Relaxed structures: TiTaAl2

In TiTaAl2, every Ta atom was replaced by Nb or Mo. Each began in the structure of TiTaAl2, and the atoms and the lattice relaxed within its symmetry.

TiTaAl2 (I4/mmm), relaxed in PBEsol (our DFT code):
{"group": "I4/mmm", "cell": {"a": 3.958, "c": 8.154}, "sites": [["Al", "4d", 0, 0.5, 0.25], ["Ta", "2b", 0, 0, 0.5], ["Ti", "2a", 0, 0, 0]]}

TiNbAl2 (I4/mmm), relaxed in PBE (GPAW):
{"group": "I4/mmm", "cell": {"a": 3.986, "c": 8.285}, "sites": [["Al", "4d", 0, 0.5, 0.25], ["Nb", "2b", 0, 0, 0.5], ["Ti", "2a", 0, 0, 0]]}

TiNbAl2 (I4/mmm), relaxed in r2SCAN (our DFT code):
{"group": "I4/mmm", "cell": {"a": 3.979, "c": 8.238}, "sites": [["Al", "4d", 0, 0.5, 0.25], ["Nb", "2b", 0, 0, 0.5], ["Ti", "2a", 0, 0, 0]]}

TiMoAl2 (I4/mmm), unstable to distortion according to a learned potential, relaxed in PBE (GPAW):
{"group": "I4/mmm", "cell": {"a": 3.887, "c": 8.273}, "sites": [["Al", "4d", 0, 0.5, 0.25], ["Mo", "2b", 0, 0, 0.5], ["Ti", "2a", 0, 0, 0]]}

TiMoAl2 (I4/mmm), unstable to distortion according to a learned potential, relaxed in r2SCAN (our DFT code):
{"group": "I4/mmm", "cell": {"a": 3.865, "c": 8.259}, "sites": [["Al", "4d", 0, 0.5, 0.25], ["Mo", "2b", 0, 0, 0.5], ["Ti", "2a", 0, 0, 0]]}
